Relaxed structures: GeO2

One point defect at a time was put into GeO2: O vacancy; Ge vacancy. The perfect cell has 24 atoms. Its lattice was held, and the atoms relaxed.

A neutral O vacancy in GeO2 (P42/mnm), 24-atom cell, relaxed in PBEsol (GPAW):
{"group": "Imm2", "cell": {"a": 6.272, "b": 11.573, "c": 6.272}, "sites": [["Ge", "2a", 0, 0, 0.0083], ["Ge", "2b", 0, 0.5, 0.9983], ["Ge", "4d", 0, 0.1193, 0.5133], ["Ge", "4d", 0, 0.2503, 0.003], ["Ge", "4d", 0, 0.3741, 0.4961], ["O", "2a", 0, 0, 0.3003], ["O", "2b", 0, 0.5, 0.3051], ["O", "2b", 0, 0.5, 0.6918], ["O", "4d", 0, 0.2455, 0.3089], ["O", "4d", 0, 0.2529, 0.696], ["O", "8e", 0.1932, 0.1242, 0.9871], ["O", "8e", 0.1933, 0.3759, 0.0048]]}

A neutral Ge vacancy in GeO2 (P42/mnm), 24-atom cell, spin-polarized, relaxed in PBEsol (GPAW):
{"group": "Immm", "cell": {"a": 6.272, "b": 6.272, "c": 11.573}, "sites": [["Ge", "2b", 0, 0.5, 0.5], ["Ge", "4i", 0, 0, 0.1245], ["Ge", "4i", 0, 0, 0.3754], ["Ge", "4j", 0, 0.5, 0.245], ["O", "4e", 0.1948, 0, 0], ["O", "4f", 0.1899, 0, 0.5], ["O", "8l", 0, 0.2967, 0.1304], ["O", "8l", 0, 0.307, 0.3746], ["O", "8m", 0.1959, 0, 0.252]]}
